Magnetic moments of PrCo2C2 (Fddd)

The starting structure is that of SmOs2B2 (Fddd), with Sm replaced by Pr, Os replaced by Co, and B replaced by C.

VASP relaxed the atoms and the lattice in PBE, with PBE PAW potentials (C, Co, Pr_3), a 520 eV cutoff, Gaussian smearing of 0.1 eV and 6×6×6 k-points along the computed cell's own vectors. The spins are collinear and spin–orbit coupling is left out, so no moment has an orbital part. An atom's moment is the part within a sphere round it, so the atoms' moments needn't add up to the cell's.

Computing times, on virtual CPUs of a shared server
Method | k-points | Work | Runs | Total CPU time
PBE (VASP) | 6×6×6 | 1 cell of 10 atoms, relaxed | 5 | 1.9 h
A total includes any relaxation, mostly from another method's geometry, and further runs for band edges, spin states, other properties or references, whose cells and meshes can differ.

The 4f electrons of Pr are frozen in the core, as in Pr³⁺, so no computed moment includes theirs. By Hund's rules the free ion has 3.2 μB, from spin and orbit together, and a crystal's field can lower that. The PBE formation energy is against the pure elements, each relaxed by the same method, and has no fitted corrections. In a test on known compounds, such values lay typically 0.05 eV per atom from measured enthalpies, and over 0.18 in one case of ten. It doesn't show whether the crystal is stable against other compounds.

The crystal is orthorhombic, Fddd (No. 70, origin choice 1), with a = 5.889 Å, b = 8.905 Å, c = 9.070 Å. These and the sites are of the conventional cell, and the computed one has 10 atoms.

Element | Site | Position | Spin moment in PBE, without the 4f electrons of Pr (μB)
C | 16f | 0, 0.3215, 0 | 0.00
Co | 16g | 0, 0, 0.3665 | 0.00
Pr | 8a | 0, 0, 0 | 0.00

Net spin moment of the 10-atom cell, without the 4f electrons of Pr: PBE gives 0.00 μB
Formation energy: PBE gives −0.095 eV/atom
Volume: PBE gives 11.89 Å³ per atom

In PBE the state given has no atom with a moment of 0.1 μB or more, and no gap or one of under 0.1 eV. Its spins started with sizes of 2.5 μB on Co. The crystal was first relaxed from a start with parallel spins, and two other patterns of signs were then tried at that geometry. Both ended with much the same moments as the first. An order that wasn't tried may lie lower. The relaxation kept the symmetry of the atoms and their starting spins. Any distortions of under 0.02 Å were then averaged out.